Relaxed structures: AgCd2InSe4

In AgCd2InSe4, every Ag atom was replaced by Li, Na, Cu or Au. Each began in the structure of AgCd2InSe4, and the atoms and the lattice relaxed within its symmetry.

AgCd2InSe4 (I-42m), relaxed in PBEsol (VASP):
{"group": "I-42m", "cell": {"a": 6.084, "c": 12.016}, "sites": [["Ag", "2a", 0, 0, 0], ["Cd", "4d", 0, 0.5, 0.25], ["In", "2b", 0, 0, 0.5], ["Se", "8i", 0.2496, 0.2496, 0.6225]]}

AgCd2InSe4 (I-42m), relaxed in LDA (Quantum ESPRESSO):
{"group": "I-42m", "cell": {"a": 5.999, "c": 11.871}, "sites": [["Ag", "2a", 0, 0, 0], ["Cd", "4d", 0, 0.5, 0.25], ["In", "2b", 0, 0, 0.5], ["Se", "8i", 0.2495, 0.2495, 0.1227]]}

AgCd2InSe4 (I-42m), relaxed in MS0 (VASP):
{"group": "I-42m", "cell": {"a": 6.143, "c": 12.092}, "sites": [["Ag", "2a", 0, 0, 0], ["Cd", "4d", 0, 0.5, 0.25], ["In", "2b", 0, 0, 0.5], ["Se", "8i", 0.2476, 0.2476, 0.6226]]}

AgCd2InSe4 (I-42m), relaxed in HSE06 (VASP):
{"group": "I-42m", "cell": {"a": 6.161, "c": 12.089}, "sites": [["Ag", "2a", 0, 0, 0], ["Cd", "4d", 0, 0.5, 0.25], ["In", "2b", 0, 0, 0.5], ["Se", "8i", 0.2449, 0.2449, 0.6231]]}

AgCd2InSe4 (I-42m), relaxed in AM05 (SIESTA):
{"group": "I-42m", "cell": {"a": 6.102, "c": 12.086}, "sites": [["Ag", "2a", 0, 0, 0], ["Cd", "4d", 0, 0.5, 0.25], ["In", "2b", 0, 0, 0.5], ["Se", "8i", 0.2498, 0.2498, 0.6237]]}

LiCd2InSe4 (I-42m), relaxed in MS0 (VASP):
{"group": "I-42m", "cell": {"a": 6.068, "c": 12.012}, "sites": [["Cd", "4d", 0, 0.5, 0.25], ["In", "2b", 0, 0, 0.5], ["Li", "2a", 0, 0, 0], ["Se", "8i", 0.2465, 0.2465, 0.1196]]}

NaCd2InSe4 (I-42m), relaxed in MS0 (VASP):
{"group": "I-42m", "cell": {"a": 6.327, "c": 11.919}, "sites": [["Cd", "4d", 0, 0.5, 0.25], ["In", "2b", 0, 0, 0.5], ["Na", "2a", 0, 0, 0], ["Se", "8i", 0.2357, 0.2357, 0.6276]]}

NaCd2InSe4 (I-42m), relaxed in HSE06 (VASP):
{"group": "I-42m", "cell": {"a": 6.335, "c": 11.902}, "sites": [["Cd", "4d", 0, 0.5, 0.25], ["In", "2b", 0, 0, 0.5], ["Na", "2a", 0, 0, 0], ["Se", "8i", 0.2346, 0.2346, 0.6274]]}

CuCd2InSe4 (I-42m), relaxed in MS0 (VASP):
{"group": "I-42m", "cell": {"a": 5.955, "c": 12.039}, "sites": [["Cd", "4d", 0, 0.5, 0.25], ["Cu", "2a", 0, 0, 0], ["In", "2b", 0, 0, 0.5], ["Se", "8i", 0.2356, 0.2356, 0.1159]]}

CuCd2InSe4 (I-42m), relaxed in HSE06 (VASP):
{"group": "I-42m", "cell": {"a": 5.974, "c": 12.063}, "sites": [["Cd", "4d", 0, 0.5, 0.25], ["Cu", "2a", 0, 0, 0], ["In", "2b", 0, 0, 0.5], ["Se", "8i", 0.2402, 0.2402, 0.1168]]}

AuCd2InSe4 (I-42m), relaxed in LDA (Quantum ESPRESSO):
{"group": "I-42m", "cell": {"a": 5.988, "c": 11.894}, "sites": [["Au", "2a", 0, 0, 0], ["Cd", "4d", 0, 0.5, 0.25], ["In", "2b", 0, 0, 0.5], ["Se", "8i", 0.2477, 0.2477, 0.1222]]}

AuCd2InSe4 (I-42m), relaxed in r2SCAN (GPAW):
{"group": "I-42m", "cell": {"a": 6.115, "c": 12.07}, "sites": [["Au", "2a", 0, 0, 0], ["Cd", "4d", 0, 0.5, 0.25], ["In", "2b", 0, 0, 0.5], ["Se", "8i", 0.2483, 0.2483, 0.6225]]}

AuCd2InSe4 (I-42m), relaxed in MS0 (VASP):
{"group": "I-42m", "cell": {"a": 6.095, "c": 12.112}, "sites": [["Au", "2a", 0, 0, 0], ["Cd", "4d", 0, 0.5, 0.25], ["In", "2b", 0, 0, 0.5], ["Se", "8i", 0.2474, 0.2474, 0.1207]]}

AuCd2InSe4 (I-42m), relaxed in HSE06 (VASP):
{"group": "I-42m", "cell": {"a": 6.106, "c": 12.153}, "sites": [["Au", "2a", 0, 0, 0], ["Cd", "4d", 0, 0.5, 0.25], ["In", "2b", 0, 0, 0.5], ["Se", "8i", 0.2479, 0.2479, 0.6219]]}

AuCd2InSe4 (I-42m), relaxed in AM05 (SIESTA):
{"group": "I-42m", "cell": {"a": 6.083, "c": 12.165}, "sites": [["Au", "2a", 0, 0, 0], ["Cd", "4d", 0, 0.5, 0.25], ["In", "2b", 0, 0, 0.5], ["Se", "8i", 0.2486, 0.2486, 0.1235]]}

NaCd2InSe4 (I-42m), held on the lattice of AgCd2InSe4, relaxed in PBEsol (VASP):
{"group": "I-42m", "cell": {"a": 6.084, "c": 12.016}, "sites": [["Cd", "4d", 0, 0.5, 0.25], ["In", "2b", 0, 0, 0.5], ["Na", "2a", 0, 0, 0], ["Se", "8i", 0.2395, 0.2395, 0.6272]]}

NaCd2InSe4 (I-42m), held on the lattice of AgCd2InSe4, relaxed in MS0 (VASP):
{"group": "I-42m", "cell": {"a": 6.142, "c": 12.093}, "sites": [["Cd", "4d", 0, 0.5, 0.25], ["In", "2b", 0, 0, 0.5], ["Na", "2a", 0, 0, 0], ["Se", "8i", 0.2386, 0.2386, 0.6268]]}

NaCd2InSe4 (I-42m), held on the lattice of AgCd2InSe4, relaxed in HSE06 (VASP):
{"group": "I-42m", "cell": {"a": 6.161, "c": 12.088}, "sites": [["Cd", "4d", 0, 0.5, 0.25], ["In", "2b", 0, 0, 0.5], ["Na", "2a", 0, 0, 0], ["Se", "8i", 0.2374, 0.2374, 0.6266]]}
